Trigonal Ru3Rh4Co7 from first principles

The starting structure is that of Co (P6_3/mmc), with 2/7 of the Co replaced by Rh and 3/14 of the Co replaced by Ru in one ordered arrangement.

Method
We optimised the atoms and lattice with plane-wave PBEsol in our DFT code, keeping the symmetry. We then ran r2SCAN (VASP) and the hybrid HSE06 (our DFT code) on the result. For comparison we relaxed it with the machine-learned potential MACE-MPA-0.

Computing times, on virtual CPUs of a shared AMD EPYC server
Method | k-points | One run
PBEsol (our DFT code) | 15×15×1 | 81 s on 2 CPUs
r2SCAN (VASP) | 15×15×1 | not given
HSE06 (our DFT code) | 14×14×1 | 6.1 min on 16 CPUs
MACE-MPA-0 | n/a | under 1 s on 1 CPU
One run is the wall time to compute the 14-atom cell from scratch, at fixed geometry with those k-points, plus any analysis of its bands, orbitals and charges, which differs between methods.

HSE06 tends to make a metal's bands too wide and its moments too large, so a GGA is often nearer to measurement. The density of states is a broadened average over interpolated bands, and can be 20% or more from the value at the Fermi level itself. Bulk Ru3Rh4Co7 was computed with parallel spins. At its relaxed geometry under PBEsol, one antiparallel start ends within 15 meV per magnetic atom, so the true order is left open.

Structure
The crystal is trigonal (P3m1). Its primitive cell in extended XYZ format, in Å:
14
Lattice="2.6168 0 0 -1.3084 2.2662 0 0 0 28.554" pbc="T T T"
Co 0 1.511 1.003
Co 1.308 0.755 2.914
Co 1.308 0.755 11.367
Co 0 1.511 13.276
Co 1.308 0.755 15.176
Co 0 1.511 21.424
Co 1.308 0.755 27.66
Ru 0 1.511 9.361
Ru 0 1.511 17.18
Ru 1.308 0.755 23.412
Rh 0 1.511 4.959
Rh 1.308 0.755 7.21
Rh 1.308 0.755 19.352
Rh 0 1.511 25.585

Properties
Formation energy (eV/atom): PBEsol gives 0.091, MACE-MPA-0 gives 0.091
Bulk modulus (GPa): PBEsol gives 268, MACE-MPA-0 gives 241
Density of states within 0.4 eV of E_F (states/eV per atom): PBEsol gives 1.14, r2SCAN gives 0.99, HSE06 gives 0.58
Shear modulus (GPa): PBEsol gives 132, MACE-MPA-0 gives 121

Stability
At 0 K, PBEsol finds no imaginary vibration at the zone centre. In PBEsol it is unstable against its elements.